Relaxed structures: BaSrTi2O6

One point defect at a time was put into BaSrTi2O6: Ti vacancy (5-fold site); H interstitial; Li interstitial. The perfect cell has 30 atoms. Its lattice was held, and the atoms relaxed.

A neutral H interstitial in BaSrTi2O6 (P4mm), 30-atom cell, relaxed in PBE (VASP):
31
Lattice="-3.9667 -3.9667 0 0 0 -8.1949 3.9667 -7.9334 0" pbc="T T T"
O -1.96 -7.932 -7.85
O 0.024 -9.906 -7.844
O 2.009 -7.931 -7.831
O 0.024 -5.943 -7.849
O -1.954 -3.951 -7.843
Ti 0.045 -3.982 -7.758
O 0.027 -1.971 -7.836
Ti 0.008 -7.924 -7.736
Ti -3.947 -3.959 -7.745
Sr -1.951 -2.051 -6.003
O -0.007 -7.919 -5.876
O 0.028 -3.958 -5.879
O -3.908 -3.934 -5.878
Sr -1.972 -5.938 -5.838
Sr 2.004 -5.95 -5.829
O 0.07 -9.895 -3.899
H 2.239 -8.863 -3.905
O -1.981 -7.852 -3.891
O 2.008 -7.906 -3.916
O 0.084 -5.948 -3.893
O -1.944 -4.037 -3.892
O -0.139 -1.938 -3.904
Ti -0.098 -7.868 -3.759
Ti -3.778 -3.881 -3.761
Ti 0.024 -3.927 -3.767
O 0.006 -7.922 -1.855
O -3.915 -3.936 -1.849
O 0.026 -3.948 -1.845
Ba 2.004 -5.952 -1.693
Ba -1.963 -5.93 -1.671
Ba -1.946 -1.977 -1.603

A neutral Li interstitial in BaSrTi2O6 (P4mm), 30-atom cell, spin-polarized, relaxed in PBE (VASP):
{"group": "Cmm2", "cell": {"a": 5.61, "b": 16.829, "c": 8.195}, "sites": [["Ba", "2b", 0, 0.5, 0.8216], ["Ba", "4e", 0, 0.166, 0.7915], ["Li", "2b", 0, 0.5, 0.5273], ["O", "2a", 0, 0, 0.2804], ["O", "2a", 0, 0, 0.776], ["O", "4c", 0.25, 0.25, 0.0401], ["O", "4c", 0.25, 0.25, 0.5247], ["O", "4e", 0, 0.3323, 0.281], ["O", "4e", 0, 0.3334, 0.7746], ["O", "8f", 0.2442, 0.419, 0.524], ["O", "8f", 0.2495, 0.4167, 0.0426], ["Sr", "2b", 0, 0.5, 0.242], ["Sr", "4e", 0, 0.1651, 0.2969], ["Ti", "2a", 0, 0, 0.0546], ["Ti", "2a", 0, 0, 0.5425], ["Ti", "4e", 0, 0.3299, 0.0556], ["Ti", "4e", 0, 0.3318, 0.5426]]}
